Relaxed structures: In2SiGeO7

In In2SiGeO7, every In atom was replaced by Sc or Y. Each began in the structure of In2SiGeO7, and the atoms and the lattice relaxed within its symmetry.

Sc2SiGeO7 (Cm), held on the lattice of In2SiGeO7, relaxed in PBEsol (VASP):
{"group": "Cm", "cell": {"a": 6.6, "b": 8.77, "c": 4.848, "beta": 102.0}, "sites": [["Ge", "2a", 0.2348, 0, 0.4036], ["O", "2a", 0.0927, 0.5, 0.2944], ["O", "2a", 0.3987, 0, 0.7426], ["O", "2a", 0.4892, 0.5, 0.4859], ["O", "4b", 0.2388, 0.1671, 0.2005], ["O", "4b", 0.2671, 0.3448, 0.7898], ["Sc", "4b", 0, 0.3101, 0.9993], ["Si", "2a", 0.2726, 0.5, 0.5942]]}
